Relaxed structures: NaLiTaNbO6

In NaLiTaNbO6, every Na atom was replaced by K or Ag. Each began in the structure of NaLiTaNbO6, and the atoms and the lattice relaxed within its symmetry.

KLiTaNbO6 (R3), relaxed in PBEsol (VASP):
{"group": "R3", "cell": {"a": 5.368, "c": 15.751}, "sites": [["K", "3a", 0, 0, 0.3686], ["Li", "3a", 0, 0, 0.6593], ["Nb", "3a", 0, 0, 0.8483], ["O", "9b", 0.0148, 0.5595, 0.4226], ["O", "9b", 0.0495, 0.3424, 0.9014], ["Ta", "3a", 0, 0, 0.1518]]}

AgLiTaNbO6 (R3), relaxed in PBEsol (VASP):
{"group": "R3", "cell": {"a": 5.305, "c": 14.934}, "sites": [["Ag", "3a", 0, 0, 0.3667], ["Li", "3a", 0, 0, 0.6463], ["Nb", "3a", 0, 0, 0.8509], ["O", "9b", 0.0155, 0.6055, 0.4232], ["O", "9b", 0.0376, 0.3436, 0.905], ["Ta", "3a", 0, 0, 0.1515]]}

AgLiTaNbO6 (R3), held on the lattice of NaLiTaNbO6, relaxed in PBEsol (VASP):
{"group": "R3", "cell": {"a": 5.281, "c": 14.848}, "sites": [["Ag", "3a", 0, 0, 0.3669], ["Li", "3a", 0, 0, 0.6459], ["Nb", "3a", 0, 0, 0.8512], ["O", "9b", 0.0161, 0.6056, 0.4227], ["O", "9b", 0.035, 0.3439, 0.9054], ["Ta", "3a", 0, 0, 0.1515]]}
